Relaxed structures: Ti3Co4Zn

In Ti3Co4Zn, every Ti atom was replaced by V, Cr or Zr. Each began in the structure of Ti3Co4Zn, and the atoms and the lattice relaxed within its symmetry.

Ti3Co4Zn (R-3m), spin-polarized, relaxed in r2SCAN+rVV10:
{"group": "R-3m", "cell": {"a": 4.137, "c": 20.335}, "sites": [["Co", "6c", 0, 0, 0.1215], ["Co", "6c", 0, 0, 0.3725], ["Ti", "3a", 0, 0, 0], ["Ti", "6c", 0, 0, 0.2445], ["Zn", "3b", 0, 0, 0.5]]}

V3Co4Zn (R-3m), spin-polarized, relaxed in PBEsol:
{"group": "R-3m", "cell": {"a": 4.019, "c": 19.719}, "sites": [["Co", "6c", 0, 0, 0.1202], ["Co", "6c", 0, 0, 0.3712], ["V", "3a", 0, 0, 0], ["V", "6c", 0, 0, 0.2462], ["Zn", "3b", 0, 0, 0.5]]}

V3Co4Zn (R-3m), spin-polarized, relaxed in r2SCAN+rVV10:
{"group": "R-3m", "cell": {"a": 4.039, "c": 19.806}, "sites": [["Co", "6c", 0, 0, 0.1207], ["Co", "6c", 0, 0, 0.3717], ["V", "3a", 0, 0, 0], ["V", "6c", 0, 0, 0.2461], ["Zn", "3b", 0, 0, 0.5]]}

Cr3Co4Zn (R-3m), spin-polarized, relaxed in PBEsol:
{"group": "R-3m", "cell": {"a": 3.964, "c": 19.508}, "sites": [["Co", "6c", 0, 0, 0.1216], ["Co", "6c", 0, 0, 0.3724], ["Cr", "3a", 0, 0, 0], ["Cr", "6c", 0, 0, 0.2487], ["Zn", "3b", 0, 0, 0.5]]}

Cr3Co4Zn (R-3m), spin-polarized, relaxed in r2SCAN+rVV10:
{"group": "R-3m", "cell": {"a": 3.976, "c": 19.587}, "sites": [["Co", "6c", 0, 0, 0.1218], ["Co", "6c", 0, 0, 0.3727], ["Cr", "3a", 0, 0, 0], ["Cr", "6c", 0, 0, 0.2486], ["Zn", "3b", 0, 0, 0.5]]}

Zr3Co4Zn (R-3m), spin-polarized, relaxed in PBEsol:
{"group": "R-3m", "cell": {"a": 4.333, "c": 21.381}, "sites": [["Co", "6c", 0, 0, 0.1217], ["Co", "6c", 0, 0, 0.3739], ["Zn", "3b", 0, 0, 0.5], ["Zr", "3a", 0, 0, 0], ["Zr", "6c", 0, 0, 0.2421]]}

Zr3Co4Zn (R-3m), spin-polarized, relaxed in r2SCAN+rVV10:
{"group": "R-3m", "cell": {"a": 4.378, "c": 21.618}, "sites": [["Co", "6c", 0, 0, 0.1222], ["Co", "6c", 0, 0, 0.3743], ["Zn", "3b", 0, 0, 0.5], ["Zr", "3a", 0, 0, 0], ["Zr", "6c", 0, 0, 0.2422]]}

V3Co4Zn (R-3m), held on the lattice of Ti3Co4Zn, spin-polarized, relaxed in r2SCAN:
{"group": "R-3m", "cell": {"a": 4.151, "c": 20.404}, "sites": [["Co", "6c", 0, 0, 0.1201], ["Co", "6c", 0, 0, 0.3711], ["V", "3a", 0, 0, 0], ["V", "6c", 0, 0, 0.2466], ["Zn", "3b", 0, 0, 0.5]]}

V3Co4Zn (R-3m), held on the lattice of Ti3Co4Zn, spin-polarized, relaxed in PBEsol:
{"group": "R-3m", "cell": {"a": 4.103, "c": 20.165}, "sites": [["Co", "6c", 0, 0, 0.1192], ["Co", "6c", 0, 0, 0.3705], ["V", "3a", 0, 0, 0], ["V", "6c", 0, 0, 0.2464], ["Zn", "3b", 0, 0, 0.5]]}

V3Co4Zn (R-3m), held on the lattice of Ti3Co4Zn, spin-polarized, relaxed in r2SCAN+rVV10:
{"group": "R-3m", "cell": {"a": 4.137, "c": 20.335}, "sites": [["Co", "6c", 0, 0, 0.1202], ["Co", "6c", 0, 0, 0.3712], ["V", "3a", 0, 0, 0], ["V", "6c", 0, 0, 0.2465], ["Zn", "3b", 0, 0, 0.5]]}
